Relaxed structures: BeZnS2

Biaxial strain was applied to BeZnS2 in the (0001) plane. Positive strain is tensile. The atoms and the rest of the lattice relaxed, so that the only stress is the imposed one.

BeZnS2 (P3m1), -3% biaxial strain in the (0001) plane, relaxed in PBE (VASP):
{"group": "P3m1", "cell": {"a": 3.531, "c": 6.112}, "sites": [["Be", "1a", 0, 0, 0.5026], ["S", "1a", 0, 0, 0.8456], ["S", "1c", "2/3", "1/3", 0.391], ["Zn", "1c", "2/3", "1/3", 0.0107]]}

BeZnS2 (P3m1), -1.5% biaxial strain in the (0001) plane, relaxed in PBE (VASP):
{"group": "P3m1", "cell": {"a": 3.585, "c": 6.07}, "sites": [["Be", "1a", 0, 0, 0.502], ["S", "1a", 0, 0, 0.8479], ["S", "1c", "2/3", "1/3", 0.3921], ["Zn", "1c", "2/3", "1/3", 0.0081]]}

BeZnS2 (P3m1), +1.5% biaxial strain in the (0001) plane, relaxed in PBE (VASP):
{"group": "P3m1", "cell": {"a": 3.694, "c": 5.989}, "sites": [["Be", "1a", 0, 0, 0.5011], ["S", "1a", 0, 0, 0.8522], ["S", "1c", "2/3", "1/3", 0.3939], ["Zn", "1c", "2/3", "1/3", 0.0027]]}

BeZnS2 (P3m1), +3% biaxial strain in the (0001) plane, relaxed in PBE (VASP):
{"group": "P3m1", "cell": {"a": 3.749, "c": 5.95}, "sites": [["Be", "1a", 0, 0, 0.5009], ["S", "1a", 0, 0, 0.8541], ["S", "1c", "2/3", "1/3", 0.3946], ["Zn", "1c", "2/3", "1/3", 0.0003]]}

BeZnS2 (P3m1), +3% biaxial strain in the (0001) plane, other dimensions held, relaxed in PBE (VASP):
{"group": "P3m1", "cell": {"a": 3.749, "c": 6.029}, "sites": [["Be", "1a", 0, 0, 0.5019], ["S", "1a", 0, 0, 0.8532], ["S", "1c", "2/3", "1/3", 0.3937], ["Zn", "1c", "2/3", "1/3", 0.0012]]}
